Relaxed structures: CaHfN2

The Ca and Hf atoms of CaHfN2 were arranged in different patterns on the sites that they share. All patterns used one cell of 16 atoms with 8 of these sites, and the atoms and the lattice relaxed.

CaHfN2 (R-3m), R-3m order, relaxed in r2SCAN (VASP):
{"group": "R-3m", "cell": {"a": 3.274, "c": 16.761}, "sites": [["Ca", "3a", 0, 0, 0], ["Hf", "3b", 0, 0, 0.5], ["N", "6c", 0, 0, 0.2372]]}

CaHfN2 (R-3m), R-3m order, relaxed in PBEsol (VASP):
{"group": "R-3m", "cell": {"a": 3.255, "c": 16.641}, "sites": [["Ca", "3a", 0, 0, 0], ["Hf", "3b", 0, 0, 0.5], ["N", "6c", 0, 0, 0.2376]]}

CaHfN2 (Imma), P-1 order, unstable to distortion according to a learned potential, relaxed in PBEsol (VASP):
{"group": "Imma", "cell": {"a": 6.517, "b": 9.317, "c": 6.614}, "sites": [["Ca", "4a", 0, 0, 0], ["Ca", "4c", 0.25, 0.25, 0.25], ["Hf", "4b", 0, 0, 0.5], ["Hf", "4d", 0.25, 0.25, 0.75], ["N", "4e", 0, 0.25, 0.5164], ["N", "4e", 0, 0.25, 0.9668], ["N", "8g", 0.25, 0.0114, 0.75]]}
